Monoclinic PtNb2Se6 from first principles

The starting structure is a calculated one, made by putting other elements into a structure from the Materials Project or the Crystallography Open Database and relaxing it with the learned potential PET-OMat.

Method
We optimised the atoms and lattice with plane-wave r2SCAN+D3(BJ) in VASP, keeping the symmetry. For comparison we relaxed it with rev-vdW-DF2 (VASP).

Computing times, on virtual CPUs of a shared AMD EPYC server
Method | k-points | One run
r2SCAN+D3(BJ) (VASP) | 9×9×9 | not given
r2SCAN+D3(BJ) (GPAW) | 9×9×9 | 31 min on 8 CPUs
rev-vdW-DF2 (VASP) | 9×9×9 | not given
r2SCAN-L (VASP) | 9×9×9 | not given
One run is the wall time to compute the 9-atom cell from scratch, at fixed geometry with those k-points, plus any analysis of its bands, orbitals and charges, which differs between methods.

The density of states is a broadened average over interpolated bands, and can be 20% or more from the value at the Fermi level itself. The k-mesh alone can make changes of about 3% in the density of states, so its trend here is hardly resolved.

Structure
The crystal is monoclinic (C2/m). Its primitive cell in fractional coordinates:
a, b, c = 3.383, 6.492, 9.618 Å; α, β, γ = 77.97°, 100.13°, 105.1°
Se 0.9948 0.228 0.7616
Se 0.0052 0.772 0.2384
Se 0.7819 0.6883 0.8754
Se 0.2181 0.3117 0.1246
Se 0.6599 0.7793 0.5405
Se 0.3401 0.2207 0.4595
Nb 0.6788 0.0691 0.2885
Nb 0.3212 0.9309 0.7115
Pt 0 0 0

Properties
Formation energy (eV/atom): r2SCAN+D3(BJ) gives −0.812, rev-vdW-DF2 gives −0.710
Volume per atom (Å³): r2SCAN+D3(BJ) gives 21.98, rev-vdW-DF2 gives 21.95
Density of states at E_F (states/eV per atom): r2SCAN+D3(BJ) gives 0.17, rev-vdW-DF2 gives 0.21

It has no band gap in r2SCAN+D3(BJ), and the states at the Fermi level are mainly Nb d and Se p. The tight-binding model GFN1-xTB disagrees on the density of states at E_F, giving 0.42 states/eV per atom.